InGa4As4Sb (R3m)

The starting structure is that of GaAs (F-43m), with 1/5 of the Ga replaced by In and 1/5 of the As replaced by Sb in one ordered arrangement.

Method
Structure relaxed by PBEsol in the program VASP. Relaxed separately: the machine-learned potential PET-OMat-S+D3(BJ).

Computing times, on virtual CPUs of a shared server
Method | k-points | One run
PBEsol (VASP) | 7×7×7 | 6.6 min on 1 CPU
r2SCAN (VASP) | 7×7×7 | 14 min on 2 CPUs
PET-OMat-S+D3(BJ) | n/a | under 1 s on 1 CPU
One run is the wall time to compute the 10-atom cell from scratch, at fixed geometry with those k-points, plus any analysis of its bands, orbitals and charges, which differs between methods.

The hardness isn't simulated, but is estimated as 0.151 times the shear modulus, by Teter's empirical rule. In tests on known covalent crystals, that was typically within 20% of the measured hardness, and at times 50% off. It leaves out the hardening of real samples by alloying, dopants and other defects.

Structure
The crystal is trigonal (R3m). Its primitive cell in POSCAR format:
InGa4As4Sb
1.0
2.0662 3.5788 0
-2.0662 3.5788 0
0 -2.3859 16.8839
Ga As In Sb
4 4 1 1
Direct
0.004 0.004 0.0121
0.5989 0.5989 0.7968
0.7977 0.7977 0.3932
0.4009 0.4009 0.2027
0.5509 0.5509 0.6528
0.1461 0.1461 0.4383
0.7492 0.7492 0.2476
0.3523 0.3523 0.057
0.198 0.198 0.5941
0.9518 0.9518 0.8553

Properties
Property | Method and value
Formation energy (eV/atom) | PBEsol gives −0.220, PET-OMat-S+D3(BJ) gives −0.196
Volume per atom (Å³) | PBEsol gives 24.97, PET-OMat-S+D3(BJ) gives 25.24
Bulk modulus (GPa) | PBEsol gives 61, PET-OMat-S+D3(BJ) gives 59
Vickers hardness estimate (GPa) | PBEsol gives 5.1, PET-OMat-S+D3(BJ) gives 4.7
Shear modulus (GPa) | PBEsol gives 34, PET-OMat-S+D3(BJ) gives 31

It has no band gap in PBEsol.

Stability
At 0 K, PBEsol finds no imaginary vibration at the zone centre.